Relaxed structures: TeO2

In TeO2, every Te atom was replaced by Ti or Se. Each began in the structure of TeO2, and the atoms and the lattice relaxed within its symmetry.

TeO2 (C2/c), relaxed in rVV10 (our DFT code):
{"group": "C2/c", "cell": {"a": 7.193, "b": 5.064, "c": 5.414, "beta": 101.62}, "sites": [["O", "8f", 0.1596, 0.0817, 0.119], ["Te", "4e", 0, 0.1761, 0.75]]}

TeO2 (C2/c), relaxed in PBEsol+D3(BJ) (GPAW):
{"group": "C2/c", "cell": {"a": 7.063, "b": 4.81, "c": 5.246, "beta": 101.87}, "sites": [["O", "8f", 0.1586, 0.0838, 0.1198], ["Te", "4e", 0, 0.1853, 0.75]]}

TeO2 (C2/c), relaxed in BEEF-vdW (VASP) (doubtful: it relaxed to a cell whose proportions differ from the given one's by over 8%):
{"group": "C2/c", "cell": {"a": 7.268, "b": 5.521, "c": 5.371, "beta": 101.07}, "sites": [["O", "8f", 0.1589, 0.0733, 0.1154], ["Te", "4e", 0, 0.1558, 0.75]]}

TeO2 (C2/c), relaxed in HSE06+D3(BJ) (our DFT code):
{"group": "C2/c", "cell": {"a": 7.176, "b": 4.915, "c": 5.23, "beta": 101.53}, "sites": [["O", "8f", 0.1559, 0.079, 0.1168], ["Te", "4e", 0, 0.1769, 0.75]]}

TeO2 (C2/c), relaxed in rev-vdW-DF2 (CP2K):
{"group": "C2/c", "cell": {"a": 7.187, "b": 5.077, "c": 5.448, "beta": 102.11}, "sites": [["O", "8f", 0.1606, 0.0856, 0.121], ["Te", "4e", 0, 0.1774, 0.75]]}

TiO2 (I41/amd), relaxed in rVV10 (our DFT code):
{"group": "I4_1/amd", "origin": 2, "cell": {"a": 3.814, "c": 9.689}, "sites": [["O", "8e", 0, 0.25, 0.0826], ["Ti", "4a", 0, 0.25, 0.875]]}

TiO2 (I41/amd), relaxed in HSE06+D3(BJ) (our DFT code):
{"group": "I4_1/amd", "origin": 2, "cell": {"a": 3.747, "c": 9.467}, "sites": [["O", "8e", 0, 0.25, 0.0827], ["Ti", "4a", 0, 0.25, 0.875]]}

SeO2 (C2/c), relaxed in rVV10 (our DFT code):
{"group": "C2/c", "cell": {"a": 6.755, "b": 5.504, "c": 5.118, "beta": 99.96}, "sites": [["O", "8f", 0.1649, 0.0725, 0.1188], ["Se", "4e", 0, 0.1283, 0.75]]}

SeO2 (C2/c), relaxed in PBEsol+D3(BJ) (GPAW):
{"group": "C2/c", "cell": {"a": 6.725, "b": 5.317, "c": 4.988, "beta": 100.22}, "sites": [["O", "8f", 0.1632, 0.0735, 0.1176], ["Se", "4e", 0, 0.1325, 0.75]]}

SeO2 (C2/c), relaxed in BEEF-vdW (VASP):
{"group": "C2/c", "cell": {"a": 7.027, "b": 5.861, "c": 5.098, "beta": 100.13}, "sites": [["O", "8f", 0.1583, 0.0693, 0.1193], ["Se", "4e", 0, 0.1164, 0.75]]}

SeO2 (C2/c), relaxed in HSE06+D3(BJ) (our DFT code) (doubtful: it relaxed to a cell whose proportions differ from the given one's by over 8%):
{"group": "C2/c", "cell": {"a": 7.057, "b": 5.14, "c": 4.937, "beta": 100.12}, "sites": [["O", "8f", 0.1519, 0.0749, 0.1171], ["Se", "4e", 0, 0.1337, 0.75]]}

SeO2 (C2/c), relaxed in rev-vdW-DF2 (CP2K):
{"group": "C2/c", "cell": {"a": 6.693, "b": 5.589, "c": 5.066, "beta": 99.8}, "sites": [["O", "8f", 0.1666, 0.0695, 0.1172], ["Se", "4e", 0, 0.127, 0.75]]}
